Relaxed structures: ZrTiH2

Biaxial strain was applied to ZrTiH2 in the (010) plane. Positive strain is tensile. Indices refer to the conventional cell of the ordered crystal (Pmmm). On the tetragonal axes of the simpler crystal in which Ti and Zr aren't told apart, (010) is of the type {100}. The atoms and the rest of the lattice relaxed, so that the only stress is the imposed one.

ZrTiH2 (Pmmm), -2% biaxial strain in the (010) plane, relaxed in PBE (ABINIT):
{"group": "Pmmm", "cell": {"a": 3.007, "b": 3.209, "c": 4.703}, "sites": [["H", "2q", 0, 0, 0.2372], ["Ti", "1b", 0.5, 0, 0], ["Zr", "1g", 0, 0.5, 0.5]]}

ZrTiH2 (Pmmm), -1% biaxial strain in the (010) plane, relaxed in PBE (ABINIT):
{"group": "Pmmm", "cell": {"a": 3.038, "b": 3.176, "c": 4.751}, "sites": [["H", "2q", 0, 0, 0.2336], ["Ti", "1b", 0.5, 0, 0], ["Zr", "1g", 0, 0.5, 0.5]]}

ZrTiH2 (Pmmm), +1% biaxial strain in the (010) plane, relaxed in PBE (ABINIT):
{"group": "Pmmm", "cell": {"a": 3.099, "b": 3.122, "c": 4.847}, "sites": [["H", "2q", 0, 0, 0.2275], ["Ti", "1b", 0.5, 0, 0], ["Zr", "1g", 0, 0.5, 0.5]]}

ZrTiH2 (Pmmm), +2% biaxial strain in the (010) plane, relaxed in PBE (ABINIT):
{"group": "Pmmm", "cell": {"a": 3.098, "b": 3.13, "c": 4.895}, "sites": [["H", "2q", 0, 0, 0.2249], ["Ti", "1e", 0, 0.5, 0], ["Zr", "1d", 0.5, 0, 0.5]]}

ZrTiH2 (Pmmm), +2% biaxial strain in the (010) plane, other dimensions held, relaxed in PBE (ABINIT):
{"group": "Pmmm", "cell": {"a": 3.13, "b": 3.148, "c": 4.895}, "sites": [["H", "2q", 0, 0, 0.2278], ["Ti", "1b", 0.5, 0, 0], ["Zr", "1g", 0, 0.5, 0.5]]}
